Relaxed structures: Mo4SSe6Te

One point defect at a time was put into Mo4SSe6Te: Se interstitial; Te interstitial. The perfect cell has 48 atoms. Its lattice was held, and the atoms relaxed.

A neutral Se interstitial in Mo4SSe6Te (P3m1), 48-atom cell, relaxed in r2SCAN+D3(BJ) (doubtful: the cells may differ in a second way, such as a distortion that only some of them made, so their differences needn't come from the stated change):
49
Lattice="3.3112 5.7352 0 -6.6225 0 0 0 0 26.1547" pbc="T T T"
Se -4.96 1.422 1.356
Se -1.648 1.423 1.355
Se -3.304 4.291 1.356
Se 0.007 4.291 1.356
Mo -3.303 2.378 2.998
Mo 0.007 2.378 2.998
Mo -1.648 5.246 3
Mo 1.663 5.246 2.999
Se -4.96 1.424 4.634
Se -1.648 1.422 4.637
Se -3.306 4.288 4.636
Se 0.009 4.288 4.636
Se -3.324 0.44 7.478
Se 0.027 0.44 7.478
Se -1.648 3.328 7.49
Se 1.663 3.302 7.527
Mo -3.249 2.32 9.119
Mo -0.048 2.32 9.119
Mo -1.648 5.224 9.148
Mo 1.663 5.285 9.092
Te 1.663 3.333 10.81
Te -3.289 0.436 11.053
Te -0.007 0.436 11.053
Te -1.648 3.311 11.067
Se -4.96 2.564 13.158
Se -1.648 1.474 15.324
Se -3.283 4.342 15.344
Se -0.013 4.342 15.344
Se -4.96 1.452 15.45
Mo -3.283 2.438 17.006
Mo -0.014 2.438 17.006
Mo -1.648 5.271 17.033
Mo 1.663 5.291 16.981
Se -4.96 1.479 18.646
Se -1.648 1.459 18.642
Se -3.317 4.337 18.653
Se 0.02 4.337 18.653
Se -3.303 2.397 21.548
Se 0.006 2.397 21.548
Se -1.648 5.265 21.546
Se 1.663 5.266 21.549
Mo -4.96 1.441 23.2
Mo -1.648 1.441 23.202
Mo -3.304 4.309 23.2
Mo 0.007 4.309 23.2
S -3.305 2.397 24.688
S 0.008 2.397 24.688
S -1.648 5.264 24.688
S 1.663 5.264 24.689

A neutral Se interstitial in Mo4SSe6Te (P3m1), 48-atom cell, relaxed in rVV10 (doubtful: the cells may differ in a second way, such as a distortion that only some of them made, so their differences needn't come from the stated change):
49
Lattice="3.3666 5.8311 0 -6.7331 0 0 0 0 26.3934" pbc="T T T"
Se -5.042 1.447 1.354
Se -1.676 1.447 1.354
Se -3.359 4.363 1.355
Se 0.007 4.363 1.355
Mo -3.358 2.419 3.026
Mo 0.007 2.419 3.026
Mo -1.676 5.334 3.028
Mo 1.691 5.335 3.027
Se -5.042 1.45 4.689
Se -1.676 1.447 4.694
Se -3.362 4.361 4.692
Se 0.01 4.361 4.692
Se -3.381 0.466 7.527
Se 0.029 0.466 7.527
Se -1.676 3.403 7.54
Se 1.691 3.376 7.585
Mo -3.294 2.371 9.2
Mo -0.057 2.371 9.2
Mo -1.676 5.33 9.233
Mo 1.691 5.406 9.168
Te 1.691 3.413 10.897
Te -3.344 0.463 11.173
Te -0.007 0.463 11.173
Te -1.676 3.385 11.188
Se -5.042 2.604 13.286
Se -1.676 1.482 15.446
Se -3.338 4.395 15.465
Se -0.014 4.395 15.465
Se -5.042 1.452 15.59
Mo 1.691 5.361 17.133
Mo -3.334 2.462 17.162
Mo -0.017 2.462 17.162
Mo -1.676 5.335 17.191
Se -5.042 1.484 18.828
Se -1.676 1.465 18.826
Se -3.374 4.391 18.838
Se 0.022 4.391 18.838
Se -3.358 2.436 21.734
Se 0.006 2.436 21.734
Se -1.676 5.352 21.733
Se 1.691 5.353 21.736
Mo -5.042 1.464 23.417
Mo -1.676 1.465 23.42
Mo -3.359 4.38 23.418
Mo 0.007 4.38 23.418
S -3.36 2.436 24.923
S 0.008 2.436 24.923
S -1.676 5.352 24.922
S 1.691 5.351 24.923

A neutral Te interstitial in Mo4SSe6Te (P3m1), 48-atom cell, relaxed in r2SCAN+D3(BJ) (doubtful: the cells may differ in a second way, such as a distortion that only some of them made, so their differences needn't come from the stated change):
49
Lattice="3.3112 5.7352 0 -6.6225 0 0 0 0 26.1547" pbc="T T T"
Se -4.561 0.731 1.324
Se -1.251 0.732 1.323
Se -2.905 3.599 1.324
Se 0.405 3.599 1.324
Mo -2.906 1.688 2.962
Mo 0.404 1.687 2.961
Mo -1.251 4.555 2.963
Mo 2.061 4.556 2.961
Se -4.563 0.735 4.594
Se -1.252 0.732 4.596
Se -2.91 3.599 4.594
Se 0.406 3.598 4.59
Se -1.26 2.677 7.34
Se 0.372 5.503 7.34
Se -4.592 2.661 7.387
Se -2.912 5.514 7.355
Mo -2.869 1.666 8.936
Mo 0.325 1.668 8.977
Mo -1.271 4.567 9.01
Mo 2.037 4.635 8.977
Te -4.551 2.637 10.654
Te -1.29 2.644 10.906
Te -2.928 5.524 10.929
Te 0.385 5.546 10.906
Te 1.368 3.043 13.196
Se -1.194 0.699 15.449
Se -4.517 0.68 15.471
Se -2.839 3.587 15.471
Se 0.434 3.582 15.606
Mo 0.456 1.626 17.137
Mo -2.857 1.659 17.106
Mo 2.14 4.542 17.137
Mo -1.225 4.541 17.169
Se -4.503 0.716 18.78
Se -1.21 0.709 18.768
Se -2.863 3.556 18.78
Se 0.465 3.565 18.77
Se -2.88 1.672 21.6
Se 0.429 1.672 21.597
Se -1.225 4.541 21.596
Se 2.086 4.542 21.597
Mo -4.537 0.717 23.245
Mo -1.226 0.717 23.247
Mo -2.881 3.585 23.245
Mo 0.43 3.585 23.244
S -2.883 1.674 24.73
S 0.43 1.674 24.729
S -1.226 4.541 24.728
S 2.084 4.541 24.729

A neutral Te interstitial in Mo4SSe6Te (P3m1), 48-atom cell, relaxed in rVV10 (doubtful: the cells may differ in a second way, such as a distortion that only some of them made, so their differences needn't come from the stated change):
49
Lattice="3.3666 5.8311 0 -6.7331 0 0 0 0 26.3934" pbc="T T T"
Se -4.635 0.741 1.324
Se -1.269 0.742 1.323
Se -2.951 3.658 1.324
Se 0.414 3.658 1.323
Mo -2.952 1.714 2.991
Mo 0.414 1.713 2.989
Mo -1.269 4.63 2.992
Mo 2.098 4.631 2.989
Se 0.417 3.656 4.646
Se -4.636 0.746 4.651
Se -1.269 0.743 4.653
Se -2.956 3.657 4.651
Se -4.652 2.696 7.448
Se -1.264 2.714 7.391
Se -2.943 5.597 7.408
Se 0.392 5.584 7.391
Mo -2.888 1.677 9.016
Mo 0.336 1.681 9.06
Mo -1.276 4.634 9.098
Mo 2.087 4.715 9.06
Te -4.607 2.67 10.739
Te -1.294 2.678 11.03
Te 0.409 5.628 11.03
Te -2.961 5.607 11.054
Te 1.403 3.087 13.318
Se -4.611 0.7 15.589
Se -1.23 0.72 15.567
Se -2.903 3.658 15.589
Se 0.418 3.656 15.744
Mo -2.921 1.697 17.254
Mo 0.447 1.659 17.29
Mo -1.268 4.63 17.326
Mo 2.162 4.629 17.29
Se -1.248 0.73 18.948
Se 0.456 3.634 18.95
Se -4.594 0.74 18.962
Se -2.929 3.623 18.962
Se -2.931 1.702 21.787
Se 0.433 1.702 21.784
Se -1.25 4.619 21.782
Se 2.118 4.62 21.784
Mo -4.616 0.731 23.463
Mo -1.249 0.731 23.465
Mo -2.933 3.647 23.463
Mo 0.434 3.647 23.461
S -2.934 1.704 24.965
S 0.434 1.704 24.964
S -1.25 4.619 24.963
S 2.116 4.618 24.964
